Relaxed structures: As2Se3

Sheets with different numbers of (0001) layers were taken from layered As2Se3, stacked as in the bulk. Each sheet stands free in vacuum, and its atoms and in-plane lattice relaxed.

A sheet of As2Se3 (R-3m), 3 layers, relaxed in PBE+D3(BJ) (VASP):
15
Lattice="3.7653 0 0 -1.8827 3.2609 0 0 0 37.5805" pbc="T T F"
Se 1.883 1.087 6.486
As 0 2.174 7.951
Se 0 0 9.699
As 1.883 1.087 11.436
Se 0 2.174 12.913
Se 0 0 15.578
As 1.883 1.087 17.05
Se 0 2.174 18.79
As 0 0 20.53
Se 1.883 1.087 22.002
Se 0 2.174 24.667
As 0 0 26.144
Se 1.883 1.087 27.881
As 0 2.174 29.629
Se 0 0 31.094
